Tetragonal Cs2SrCdSb2 from first principles

This crystal was built from Rb2SrCdAs2 (P-4m2) by replacing As by Sb, then replacing Rb by Cs.

How was it computed?
Structure relaxed by HSE06 in our DFT code. Relaxed separately: r2SCAN (our DFT code), the machine-learned potential PET-OMAD-S and MS2 (VASP).

Computing times, on virtual CPUs of a shared AMD EPYC server
Method | k-points | One run
HSE06 (our DFT code) | 5×5×3 | 89 s on 2 CPUs
HSE06 (VASP) | 3×3×2 | not given
r2SCAN (our DFT code) | 5×5×3 | 47 s on 1 CPU
MS2 (VASP) | 5×5×3 | not given
DD-PBE0 (our DFT code) | 3×3×2 | 63 s on 1 CPU
PET-OMAD-S | n/a | under 1 s on 1 CPU
One run is the wall time to compute the 6-atom cell from scratch, at fixed geometry with those k-points, plus any analysis of its bands, orbitals and charges, which differs between methods. One run of DD-PBE0 (our DFT code) leaves out the run for its permittivity. Semilocal runs correct the energies, forces and stresses of HSE06 (VASP) for a coarse k-mesh, and a single run's time leaves them out.

Spin-orbit coupling is left out of the properties listed below, though the crystal holds Sb.

Where are the atoms?
{"space_group": "P-4m2 (No. 115)", "abc_angstrom": [5.272, 5.272, 9.07], "angles": [90, 90, 90], "sites": [["Sb", "2g", 0.5, 0, 0.196], ["Cs", "2g", 0, 0.5, 0.355], ["Sr", "1a", 0, 0, 0], ["Cd", "1b", 0.5, 0.5, 0]]}

What does the calculation predict?
Property | HSE06 | r2SCAN | PET-OMAD-S | MS2
Band gap (eV) | 1.16 | 0.96 | n/a | 0.86
Formation energy (eV/atom) | −0.709 | −0.783 | −0.627 | −0.627
Volume per atom (Å³) | 42.01 | 41.91 | 39.70 | 41.37
Bulk modulus (GPa) | n/a | n/a | 18 | n/a
Harmonic-mean electron mass (m_e) | 0.150 | 0.159 | n/a | 0.150
Harmonic-mean hole mass (m_e) | 0.65 | 0.74 | n/a | 0.64

In HSE06 the gap is indirect; the valence edge is mainly Sb p; the conduction edge is mainly Cd s, Sb s and Sb p. AK13 in the program VASP disagrees on the harmonic-mean electron mass, giving 0.368 m_e. LDA in the program GPAW disagrees on the band gap, giving 0.46 eV.

What is known of its stability?
At 0 K, PBEsol in our DFT code finds no imaginary vibration at the zone centre.